Crystal record: KAuH3 (I4/mmm)

The starting structure is a calculated one, made by putting other elements into a structure from the Materials Project or the Crystallography Open Database and relaxing it with the learned potential PET-OMat.

How was it computed?
Structure relaxed by r2SCAN in the program VASP. Also run on that structure: G0W0@r2SCAN (VASP). Relaxed separately: PBEsol (VASP).

Computing times, on virtual CPUs of a shared Intel Xeon server
Method | k-points | One run
r2SCAN (VASP) | 6×6×6 | not given
r2SCAN (GPAW) | 6×6×6 | 2.1 min on 2 CPUs
PBEsol (VASP) | 6×6×6 | not given
SCAN (GPAW) | 6×6×6 | 5.3 min on 2 CPUs
MS1 (VASP) | 6×6×6 | not given
HSEsol (VASP) | 3×3×3 | not given
G0W0@r2SCAN (VASP) | 4×4×4 | not given
evGW0@r2SCAN (VASP) | 4×4×4 | not given
RPA@r2SCAN (VASP) | n/a | not given
One run is the wall time to compute the 10-atom cell from scratch, at fixed geometry with those k-points, plus any analysis of its bands, orbitals and charges, which differs between methods. Semilocal runs correct the energies, forces and stresses of HSEsol (VASP) for a coarse k-mesh, and a single run's time leaves them out. The RPA's time for a cell covers about twenty starts of its program, on the primitive cell and several k-meshes, which count as one run.

The G0W0@r2SCAN k-mesh misses a band edge, which was reached by a step of 0.08 eV along the r2SCAN bands.

Where are the atoms?
The crystal is tetragonal, I4/mmm (No. 139), with a = 5.828 Å, c = 8.450 Å. Its sites are H 4e (0, 0, 0.196), 8h (0.299, 0.299, 0); K 4d (0, 1/2, 1/4); Au 2a (0, 0, 0), 2b (0, 0, 1/2).

What is known of its stability?
At 0 K, PBEsol finds no imaginary vibration at the zone centre. The RPA's numerical error is about 5 meV per atom in a crystal with a clear gap and 15 in one without, or at times three times that, so it doesn't resolve smaller differences. In RPA@r2SCAN (VASP), at the r2SCAN geometry, this crystal's formation energy from the elements is −0.123 eV/atom.

What does the calculation predict?
Property | Method and value
Band gap (eV) | r2SCAN gives 1.94, G0W0@r2SCAN gives 2.96, PBEsol gives 1.16
Formation energy (eV/atom) | r2SCAN gives −0.240, PBEsol gives −0.223
Volume per atom (Å³) | r2SCAN gives 14.35, PBEsol gives 13.44
Mean static permittivity | PBEsol gives 13.5
Bulk modulus (GPa) | r2SCAN gives 19, PBEsol gives 22
Harmonic-mean hole mass (m_e) | r2SCAN gives 0.27, PBEsol gives 0.18

In r2SCAN the gap is nearly direct; the valence edge is mainly Au d and Au s; the conduction edge is mainly Au d and Au p. The self-consistent evGW0@r2SCAN in the program VASP gives a band gap of 3.07 eV. Local-orbital vdW-DF2 in the program SIESTA disagrees on the volume per atom, giving 16.16 Å³.